Tetragonal CdNiF4 from first principles

This crystal was built from CdCoF4 (I4/mcm; itself made from CdCuF4 by substitution) by replacing Co by Ni.

Method
LDA: plane-wave DFT (Quantum ESPRESSO), gave the structure
MACE-MPA-0: machine-learned potential, relaxed for itself

Computing times, on virtual CPUs of a shared server
Method | k-points | One run
LDA (Quantum ESPRESSO) | 8×8×8 | 2.8 min on 16 CPUs
r2SCAN (VASP) | 8×8×8 | not given
MACE-MPA-0 | n/a | under 1 s on 1 CPU
One run is the wall time to compute the 12-atom cell from scratch, at fixed geometry with those k-points, plus any analysis of its bands, orbitals and charges, which differs between methods.

A machine-learned potential finds that this structure, once disturbed, distorts and gains at least 69 meV per atom. LDA often misses the gap of magnetic compounds like this one. Bulk CdNiF4 was computed with one antiparallel order, which can lower its symmetry. At its relaxed geometry under LDA, the parallel order ends about 135 meV per magnetic atom lower, so the moment, gap and stability given are not the ground state's.

Structure
The crystal is tetragonal (P4/mmm). Its 12-atom cell in fractional coordinates:
a, b, c = 6.273, 6.273, 6.273 Å; α, β, γ = 132.4°, 132.4°, 69.6°
F 0.865 0.365 0
F 0.635 0.135 0
F 0.135 0.635 0
F 0.635 0.635 0.5
F 0.365 0.865 0
F 0.865 0.865 0.5
F 0.365 0.365 0.5
F 0.135 0.135 0.5
Ni 0.5 0 0.5
Ni 0 0.5 0.5
Cd 0.25 0.25 0
Cd 0.75 0.75 0

Cd has 8 F at 2.27 Å; Ni has 8 F at 2.15 Å.

Properties
Formation energy (eV/atom): LDA gives −1.843
Volume per atom (Å³): LDA gives 11.00, MACE-MPA-0 gives 11.89

It has no band gap in LDA. Local-orbital PBE in the program CP2K has no result, as it didn't converge within the allowed steps.

Stability
At 0 K, MACE-MPA-0 finds it unstable against strain.